Relaxed structures: Cd3HgS4

In Cd3HgS4, one S atom in 16 (next to 4 Cd) was replaced by P, Sb or I. All runs used one cell of 32 atoms, in which the atoms and the lattice relaxed.

Cd3HgS4 (P-4m2), relaxed in r2SCAN:
{"group": "P-4m2", "cell": {"a": 4.169, "c": 11.756}, "sites": [["Cd", "1a", 0, 0, 0], ["Cd", "2f", 0.5, 0.5, 0.2488], ["Hg", "1d", 0, 0, 0.5], ["S", "2g", 0, 0.5, 0.3727], ["S", "2g", 0, 0.5, 0.8756]]}

Cd3HgS4 (P-4m2), relaxed in r2SCAN+D3(BJ):
{"group": "P-4m2", "cell": {"a": 4.149, "c": 11.694}, "sites": [["Cd", "1a", 0, 0, 0], ["Cd", "2f", 0.5, 0.5, 0.2488], ["Hg", "1d", 0, 0, 0.5], ["S", "2g", 0, 0.5, 0.3727], ["S", "2g", 0, 0.5, 0.8756]]}

Cd3HgS4 (P-4m2), relaxed in r2SCAN0:
{"group": "P-4m2", "cell": {"a": 4.15, "c": 11.723}, "sites": [["Cd", "1a", 0, 0, 0], ["Cd", "2f", 0.5, 0.5, 0.2493], ["Hg", "1d", 0, 0, 0.5], ["S", "2g", 0, 0.5, 0.3736], ["S", "2g", 0, 0.5, 0.8753]]}

Cd3HgS4 (P-4m2), relaxed in HSE06:
{"group": "P-4m2", "cell": {"a": 4.17, "c": 11.778}, "sites": [["Cd", "1a", 0, 0, 0], ["Cd", "2f", 0.5, 0.5, 0.2492], ["Hg", "1d", 0, 0, 0.5], ["S", "2g", 0, 0.5, 0.3735], ["S", "2g", 0, 0.5, 0.8754]]}

P substituting for S (next to 4 Cd) in Cd3HgS4 (P-4m2), 1 in 16, relaxed in r2SCAN:
32
Lattice="0 8.2887 0 -8.2642 0 0 4.1321 4.1443 11.9285" pbc="T T T"
Cd -4.132 4.197 0.007
Cd -4.132 8.236 0.007
S -6.213 4.127 1.498
S -2.051 4.127 1.498
S -6.213 8.306 1.498
S -2.051 8.306 1.498
Cd -6.219 6.217 2.944
Cd -2.045 6.217 2.944
Cd -6.22 2.072 2.989
Cd -2.044 2.072 2.989
S -4.132 2.072 4.443
S -4.132 6.217 4.402
S 0 2.072 4.496
S 0 6.217 4.458
Hg -4.132 4.162 5.923
Hg -4.132 8.271 5.923
Hg 0 4.16 5.996
Hg 0 8.273 5.996
S -2.092 4.157 7.472
S 2.092 4.157 7.472
S -2.092 8.276 7.472
S 2.092 8.276 7.472
Cd -2.015 10.361 8.947
Cd 2.015 10.361 8.947
Cd -2.053 6.217 8.976
Cd 2.053 6.217 8.976
S -4.132 6.217 10.445
S -4.132 10.361 10.413
P 0 10.361 10.445
S 0 6.217 10.477
Cd -4.132 8.298 11.915
Cd -4.132 12.424 11.915

P substituting for S (next to 4 Cd) in Cd3HgS4 (P-4m2), 1 in 16, relaxed in PBEsol:
32
Lattice="0 8.2128 0 -8.1937 0 0 4.0969 4.1064 11.8137" pbc="T T T"
Cd -4.097 4.158 0.006
Cd -4.097 8.161 0.006
S -6.159 4.088 1.482
S -2.035 4.088 1.482
S -6.159 8.231 1.482
S -2.035 8.231 1.482
Cd -6.166 6.16 2.914
Cd -2.028 6.16 2.914
Cd -6.167 2.053 2.961
Cd -2.027 2.053 2.961
S -4.097 2.053 4.402
S -4.097 6.16 4.36
S 0 6.16 4.416
S 0 2.053 4.455
Hg -4.097 4.124 5.869
Hg 0 4.122 5.939
Hg -4.097 8.195 5.869
Hg 0 8.198 5.939
S -2.073 4.118 7.399
S 2.073 4.118 7.399
S -2.073 8.201 7.399
S 2.073 8.201 7.399
Cd -2.035 6.16 8.89
Cd 2.035 6.16 8.89
Cd -1.998 10.266 8.864
Cd 1.998 10.266 8.864
S -4.097 6.16 10.344
S -4.097 10.266 10.311
P 0 10.266 10.344
S 0 6.16 10.377
Cd -4.097 8.224 11.799
Cd -4.097 12.308 11.799

P substituting for S (next to 4 Cd) in Cd3HgS4 (P-4m2), 1 in 16, relaxed in r2SCAN+D3(BJ):
32
Lattice="0 8.2446 0 -8.2152 0 0 4.1076 4.1223 11.8777" pbc="T T T"
Cd -4.108 4.175 0.007
Cd -4.108 8.192 0.007
S -6.177 4.103 1.491
S -2.039 4.103 1.491
S -6.177 8.263 1.491
S -2.039 8.263 1.491
Cd -6.185 6.183 2.929
Cd -2.031 6.183 2.929
Cd -6.185 2.061 2.978
Cd -2.03 2.061 2.978
S -4.108 2.061 4.425
S -4.108 6.183 4.38
S 0 6.183 4.441
S 0 2.061 4.482
Hg -4.108 4.141 5.895
Hg -4.108 8.225 5.895
Hg 0 4.139 5.974
Hg 0 8.228 5.974
S -2.082 4.135 7.441
S 2.082 4.135 7.441
S -2.082 8.231 7.441
S 2.082 8.231 7.441
Cd -2.039 6.183 8.94
Cd 2.039 6.183 8.94
Cd -2.003 10.306 8.907
Cd 2.003 10.306 8.907
S -4.108 6.183 10.402
S 0 6.183 10.436
S -4.108 10.306 10.366
P 0 10.306 10.401
Cd -4.108 8.255 11.862
Cd -4.108 12.357 11.862

P substituting for S (next to 4 Cd) in Cd3HgS4 (P-4m2), 1 in 16, relaxed in HSE06:
32
Lattice="0 8.3354 0 -8.2401 0 0 4.1201 4.1677 11.9382" pbc="T T T"
Cd -4.12 4.198 0.003
Cd -4.12 8.305 0.003
S -6.194 4.153 1.508
S -2.046 4.153 1.508
S -6.194 8.35 1.508
S -2.046 8.35 1.508
Cd -6.2 2.084 2.988
Cd -2.04 2.084 2.988
Cd -6.196 6.252 2.951
Cd -2.045 6.252 2.951
S -4.12 6.252 4.43
S -4.12 2.084 4.463
S 0 2.084 4.508
S 0 6.252 4.471
Hg -4.12 4.18 5.924
Hg -4.12 8.323 5.924
Hg 0 4.182 5.98
Hg 0 8.321 5.98
S -2.079 4.181 7.475
S 2.079 4.181 7.475
S -2.079 8.322 7.475
S 2.079 8.322 7.475
Cd -2.016 10.419 8.919
Cd 2.016 10.419 8.919
Cd -2.045 6.252 8.978
Cd 2.045 6.252 8.978
S -4.12 10.419 10.428
S -4.12 6.252 10.457
S 0 6.252 10.484
P 0 10.419 10.484
Cd -4.12 4.171 11.932
Cd -4.12 8.332 11.932

Sb substituting for S (next to 4 Cd) in Cd3HgS4 (P-4m2), 1 in 16, spin-polarized, relaxed in r2SCAN:
32
Lattice="0 8.3601 0 -8.2965 0 0 4.1482 4.1801 12.0114" pbc="T T T"
Cd -4.148 0.102 0.165
Cd -4.148 4.078 0.165
S -6.284 4.13 1.56
S -2.012 4.13 1.56
S -6.284 8.41 1.56
S -2.012 8.41 1.56
Cd -6.277 6.27 2.943
Cd -2.019 6.27 2.943
Cd -6.289 2.09 3.083
Cd -2.008 2.09 3.083
S -4.148 6.27 4.342
S -4.148 2.09 4.473
S 0 6.27 4.497
S 0 2.09 4.622
Hg -4.148 4.241 5.875
Hg -4.148 8.299 5.875
Hg 0 4.224 6.064
Hg 0 8.316 6.064
S -2.137 4.241 7.481
S 2.137 4.241 7.481
S -2.137 8.299 7.481
S 2.137 8.299 7.481
Cd -2.178 10.45 8.829
Cd 2.178 10.45 8.829
Cd -2.07 6.27 9.045
Cd 2.07 6.27 9.045
S -4.148 6.27 10.522
S 0 6.27 10.545
S -4.148 10.45 10.497
Sb 0 10.45 10.526
Cd -4.148 4.188 11.994
Cd -4.148 8.352 11.994

Sb substituting for S (next to 4 Cd) in Cd3HgS4 (P-4m2), 1 in 16, spin-polarized, relaxed in PBEsol:
32
Lattice="0 8.2723 0 -8.2307 0 0 4.1153 4.1361 11.9037" pbc="T T T"
Cd -4.115 0.104 0.168
Cd -4.115 4.032 0.168
S -6.234 4.087 1.542
S -1.997 4.087 1.542
S -6.234 8.321 1.542
S -1.997 8.321 1.542
Cd -6.224 6.204 2.919
Cd -2.007 6.204 2.919
Cd -6.237 2.068 3.055
Cd -1.994 2.068 3.055
S -4.115 6.204 4.306
S -4.115 2.068 4.432
S 0 6.204 4.454
S 0 2.068 4.576
Hg -4.115 4.194 5.831
Hg -4.115 8.214 5.831
Hg 0 4.178 6.008
Hg 0 8.23 6.008
S -2.117 4.195 7.412
S 2.117 4.195 7.412
S -2.117 8.213 7.412
S 2.117 8.213 7.412
Cd -2.163 10.34 8.758
Cd 2.163 10.34 8.758
Cd -2.055 6.204 8.963
Cd 2.055 6.204 8.963
S -4.115 6.204 10.425
S 0 6.204 10.447
S -4.115 10.34 10.404
Sb 0 10.34 10.429
Cd -4.115 4.141 11.884
Cd -4.115 8.267 11.884

Sb substituting for S (next to 4 Cd) in Cd3HgS4 (P-4m2), 1 in 16, spin-polarized, relaxed in r2SCAN+D3(BJ):
32
Lattice="0 8.3141 0 -8.2476 0 0 4.1238 4.1571 11.9579" pbc="T T T"
Cd -4.124 0.102 0.168
Cd -4.124 4.055 0.168
S -6.25 4.105 1.553
S -1.998 4.105 1.553
S -6.25 8.367 1.553
S -1.998 8.367 1.553
Cd -6.245 6.236 2.925
Cd -2.002 6.236 2.925
Cd -6.256 2.079 3.074
Cd -1.991 2.079 3.074
S -4.124 6.236 4.312
S -4.124 2.079 4.452
S 0 6.236 4.479
S 0 2.079 4.612
Hg -4.124 4.222 5.841
Hg -4.124 8.25 5.841
Hg 0 4.205 6.045
Hg 0 8.266 6.045
S -2.129 4.22 7.448
S 2.129 4.22 7.448
S -2.129 8.251 7.448
S 2.129 8.251 7.448
Cd -2.166 10.393 8.787
Cd 2.166 10.393 8.787
Cd -2.057 6.236 9.007
Cd 2.057 6.236 9.007
S -4.124 10.393 10.449
S -4.124 6.236 10.476
S 0 6.236 10.5
Sb 0 10.393 10.48
Cd -4.124 4.163 11.936
Cd -4.124 8.308 11.936

I substituting for S (next to 4 Cd) in Cd3HgS4 (P-4m2), 1 in 16, relaxed in r2SCAN:
32
Lattice="0 8.4474 0 -8.4446 0 0 4.2223 4.2237 11.8678" pbc="T T T"
Cd -4.222 0.289 0.275
Cd -4.222 3.935 0.275
S -6.386 4.2 1.516
S -2.059 4.2 1.516
S -6.386 8.471 1.516
S -2.059 8.471 1.516
Cd -6.381 2.112 3.032
Cd -2.064 2.112 3.032
Cd -6.36 6.336 2.954
Cd -2.085 6.336 2.954
S -4.222 6.336 4.331
S -4.222 2.112 4.397
S 0 6.336 4.411
S 0 2.112 4.494
Hg -4.222 4.263 5.84
Hg -4.222 8.408 5.84
Hg 0 4.251 5.938
Hg 0 8.42 5.938
S -2.138 4.279 7.416
S 2.138 4.279 7.416
S -2.138 8.392 7.416
S 2.138 8.392 7.416
Cd -2.414 10.559 8.632
Cd 2.414 10.559 8.632
Cd -2.137 6.336 8.932
Cd 2.137 6.336 8.932
S -4.222 6.336 10.405
S 0 6.336 10.391
S -4.222 10.559 10.418
I 0 10.559 10.398
Cd -4.222 4.247 11.855
Cd -4.222 8.424 11.855

I substituting for S (next to 4 Cd) in Cd3HgS4 (P-4m2), 1 in 16, relaxed in PBEsol:
32
Lattice="0 8.3622 0 -8.3601 0 0 4.1801 4.1811 11.7692" pbc="T T T"
Cd -4.18 0.282 0.261
Cd -4.18 3.899 0.261
S -6.32 4.161 1.505
S -2.04 4.161 1.505
S -6.32 8.383 1.505
S -2.04 8.383 1.505
Cd -6.292 6.272 2.933
Cd -2.068 6.272 2.933
Cd -6.311 2.091 3.001
Cd -2.05 2.091 3.001
S -4.18 6.272 4.311
S -4.18 2.091 4.369
S 0 6.272 4.381
S 0 2.091 4.451
Hg -4.18 4.215 5.801
Hg -4.18 8.329 5.801
Hg 0 4.202 5.883
Hg 0 8.341 5.883
S -2.113 4.235 7.347
S 2.113 4.235 7.347
S -2.113 8.309 7.347
S 2.113 8.309 7.347
Cd -2.383 10.453 8.572
Cd 2.383 10.453 8.572
Cd -2.118 6.272 8.854
Cd 2.118 6.272 8.854
S -4.18 6.272 10.317
S 0 6.272 10.294
S -4.18 10.453 10.335
I 0 10.453 10.309
Cd -4.18 4.205 11.76
Cd -4.18 8.338 11.76

I substituting for S (next to 4 Cd) in Cd3HgS4 (P-4m2), 1 in 16, relaxed in r2SCAN+D3(BJ):
32
Lattice="0 8.4061 0 -8.4017 0 0 4.2009 4.203 11.7969" pbc="T T T"
Cd -4.201 0.286 0.273
Cd -4.201 3.917 0.273
S -6.355 4.18 1.507
S -2.047 4.18 1.507
S -6.355 8.429 1.507
S -2.047 8.429 1.507
Cd -6.329 6.305 2.934
Cd -2.073 6.305 2.934
Cd -6.35 2.102 3.015
Cd -2.052 2.102 3.015
S -4.201 6.305 4.303
S -4.201 2.102 4.37
S 0 6.305 4.386
S 0 2.102 4.472
Hg -4.201 4.242 5.803
Hg -4.201 8.367 5.803
Hg 0 4.232 5.904
Hg 0 8.377 5.904
S -2.127 4.26 7.371
S 2.127 4.26 7.371
S -2.127 8.349 7.371
S 2.127 8.349 7.371
Cd -2.4 10.508 8.581
Cd 2.4 10.508 8.581
Cd -2.126 6.305 8.879
Cd 2.126 6.305 8.879
S -4.201 6.305 10.343
S 0 6.305 10.325
I 0 10.508 10.335
S -4.201 10.508 10.359
Cd -4.201 4.226 11.784
Cd -4.201 8.383 11.784
